Relaxed structures: La2CuO4

Shear strain was applied to La2CuO4 between [100] and [001]. The strain is the decrease of the right angle between them, in hundredths of a radian. Only the atoms relaxed in the strained cells.

La2CuO4 (I4/mmm), relaxed in AM05 (VASP):
{"group": "I4/mmm", "cell": {"a": 3.963, "c": 12.538}, "sites": [["Cu", "2a", 0, 0, 0], ["La", "4e", 0, 0, 0.3511], ["O", "4c", 0, 0.5, 0], ["O", "4d", 0, 0.5, 0.25]]}

La2CuO4 (I4/mmm), relaxed in LDA (CP2K):
{"group": "I4/mmm", "cell": {"a": 3.945, "c": 12.461}, "sites": [["Cu", "2a", 0, 0, 0], ["La", "4e", 0, 0, 0.3521], ["O", "4c", 0, 0.5, 0], ["O", "4d", 0, 0.5, 0.25]]}

La2CuO4 (I4/mmm), +1.2% shear strain between [100] and [001], relaxed in r2SCAN (VASP):
{"group": "C2/m", "cell": {"a": 13.17, "b": 3.992, "c": 3.992, "beta": 106.96}, "sites": [["Cu", "2a", 0, 0, 0], ["La", "4i", 0.1485, 0.5, 0.6504], ["O", "2b", 0, 0.5, 0], ["O", "2c", 0, 0, 0.5], ["O", "4i", 0.25, 0, 0.7508]]}

La2CuO4 (I4/mmm), +1.2% shear strain between [100] and [001], relaxed in PBEsol (Quantum ESPRESSO):
{"group": "C2/m", "cell": {"a": 13.076, "b": 3.963, "c": 3.963, "beta": 106.95}, "sites": [["Cu", "2a", 0, 0, 0], ["La", "4i", 0.1483, 0.5, 0.6502], ["O", "2b", 0, 0.5, 0], ["O", "2c", 0, 0, 0.5], ["O", "4i", 0.25, 0, 0.7508]]}

La2CuO4 (I4/mmm), +1.2% shear strain between [100] and [001], relaxed in AM05 (VASP):
{"group": "C2/m", "cell": {"a": 13.104, "b": 3.963, "c": 3.963, "beta": 106.92}, "sites": [["Cu", "2a", 0, 0, 0], ["La", "4i", 0.1489, 0.5, 0.6509], ["O", "2b", 0, 0.5, 0], ["O", "2c", 0, 0, 0.5], ["O", "4i", 0.25, 0, 0.7508]]}

La2CuO4 (I4/mmm), +1.2% shear strain between [100] and [001], relaxed in LDA (CP2K):
{"group": "C2/m", "cell": {"a": 13.027, "b": 3.945, "c": 3.945, "beta": 106.94}, "sites": [["Cu", "2a", 0, 0, 0], ["La", "4i", 0.1479, 0.5, 0.6498], ["O", "2b", 0, 0.5, 0], ["O", "2c", 0, 0, 0.5], ["O", "4i", 0.25, 0, 0.7509]]}

La2CuO4 (I4/mmm), +2.4% shear strain between [100] and [001], relaxed in r2SCAN (VASP):
{"group": "C2/m", "cell": {"a": 13.124, "b": 3.992, "c": 3.993, "beta": 106.33}, "sites": [["Cu", "2a", 0, 0, 0], ["La", "4i", 0.1485, 0.5, 0.6523], ["O", "2b", 0, 0.5, 0], ["O", "2c", 0, 0, 0.5], ["O", "4i", 0.25, 0, 0.7515]]}

La2CuO4 (I4/mmm), +2.4% shear strain between [100] and [001], relaxed in PBEsol (Quantum ESPRESSO):
{"group": "C2/m", "cell": {"a": 13.032, "b": 3.963, "c": 3.964, "beta": 106.33}, "sites": [["Cu", "2a", 0, 0, 0], ["La", "4i", 0.1483, 0.5, 0.6521], ["O", "2b", 0, 0.5, 0], ["O", "2c", 0, 0, 0.5], ["O", "4i", 0.25, 0, 0.7516]]}

La2CuO4 (I4/mmm), +2.4% shear strain between [100] and [001], relaxed in AM05 (VASP):
{"group": "C2/m", "cell": {"a": 13.059, "b": 3.963, "c": 3.964, "beta": 106.29}, "sites": [["Cu", "2a", 0, 0, 0], ["La", "4i", 0.1489, 0.5, 0.6529], ["O", "2b", 0, 0.5, 0], ["O", "2c", 0, 0, 0.5], ["O", "4i", 0.25, 0, 0.7515]]}

La2CuO4 (I4/mmm), +2.4% shear strain between [100] and [001], relaxed in LDA (CP2K):
{"group": "C2/m", "cell": {"a": 12.982, "b": 3.945, "c": 3.946, "beta": 106.31}, "sites": [["Cu", "2a", 0, 0, 0], ["La", "4i", 0.1479, 0.5, 0.6518], ["O", "2b", 0, 0.5, 0], ["O", "2c", 0, 0, 0.5], ["O", "4i", 0.2499, 0, 0.7517]]}

La2CuO4 (I4/mmm), +3.6% shear strain between [100] and [001], relaxed in r2SCAN (VASP):
{"group": "C2/m", "cell": {"a": 13.079, "b": 3.992, "c": 3.993, "beta": 105.7}, "sites": [["Cu", "2a", 0, 0, 0], ["La", "4i", 0.1485, 0.5, 0.6542], ["O", "2b", 0, 0.5, 0], ["O", "2c", 0, 0, 0.5], ["O", "4i", 0.2499, 0, 0.7523]]}

La2CuO4 (I4/mmm), +3.6% shear strain between [100] and [001], relaxed in PBEsol (Quantum ESPRESSO):
{"group": "C2/m", "cell": {"a": 12.987, "b": 3.963, "c": 3.964, "beta": 105.7}, "sites": [["Cu", "2a", 0, 0, 0], ["La", "4i", 0.1483, 0.5, 0.6541], ["O", "2b", 0, 0.5, 0], ["O", "2c", 0, 0, 0.5], ["O", "4i", 0.2499, 0, 0.7524]]}

La2CuO4 (I4/mmm), +3.6% shear strain between [100] and [001], relaxed in AM05 (VASP):
{"group": "C2/m", "cell": {"a": 13.015, "b": 3.963, "c": 3.964, "beta": 105.66}, "sites": [["Cu", "2a", 0, 0, 0], ["La", "4i", 0.1489, 0.5, 0.6549], ["O", "2b", 0, 0.5, 0], ["O", "2c", 0, 0, 0.5], ["O", "4i", 0.2499, 0, 0.7522]]}

La2CuO4 (I4/mmm), +3.6% shear strain between [100] and [001], relaxed in LDA (CP2K):
{"group": "C2/m", "cell": {"a": 12.938, "b": 3.945, "c": 3.946, "beta": 105.68}, "sites": [["Cu", "2a", 0, 0, 0], ["La", "4i", 0.1479, 0.5, 0.6537], ["O", "2b", 0, 0.5, 0], ["O", "2c", 0, 0, 0.5], ["O", "4i", 0.2499, 0, 0.7526]]}
